Relaxed structures: GeTe

Films of GeTe with (100) faces were cut to different thicknesses. Each has the bulk's composition, and bare surfaces. The in-plane lattice was held at the bulk's, and all atoms relaxed.

GeTe (Pnma), relaxed in PBE (GPAW):
{"group": "Pnma", "cell": {"a": 12.115, "b": 4.23, "c": 4.308}, "sites": [["Ge", "4c", 0.1366, 0.25, 0.2931], ["Te", "4c", 0.1263, 0.75, 0.7458]]}

The (100) surface of GeTe (Pnma), 6.0 Å film, relaxed in PBE (GPAW):
4
Lattice="4.2298 0 0 0 4.3104 0 0 0 15.9957" pbc="T T F"
Te 1.057 1.12 6.465
Ge 3.172 3.038 6.808
Ge 1.057 0.883 9.187
Te 3.172 3.276 9.53

The (100) surface of GeTe (Pnma), 12.0 Å film, relaxed in PBE (GPAW):
8
Lattice="4.2298 0 0 0 4.3104 0 0 0 21.9987" pbc="T T F"
Te 1.057 1.1 6.377
Ge 3.172 3.015 6.681
Ge 1.057 0.884 9.145
Te 3.172 3.251 9.428
Te 1.057 1.06 12.571
Ge 3.172 3.427 12.854
Ge 1.057 1.295 15.318
Te 3.172 3.21 15.621

The (100) surface of GeTe (Pnma), 18.0 Å film, relaxed in PBE (GPAW):
12
Lattice="4.2298 0 0 0 4.3104 0 0 0 28.0016" pbc="T T F"
Te 1.057 1.107 6.33
Ge 3.172 3.018 6.614
Ge 1.057 0.89 9.108
Te 3.172 3.256 9.365
Te 1.057 1.072 12.483
Ge 3.172 3.436 12.709
Ge 1.057 1.281 15.293
Te 3.172 3.227 15.518
Te 1.057 1.101 18.636
Ge 3.172 3.046 18.893
Ge 1.057 0.863 21.387
Te 3.172 3.263 21.672
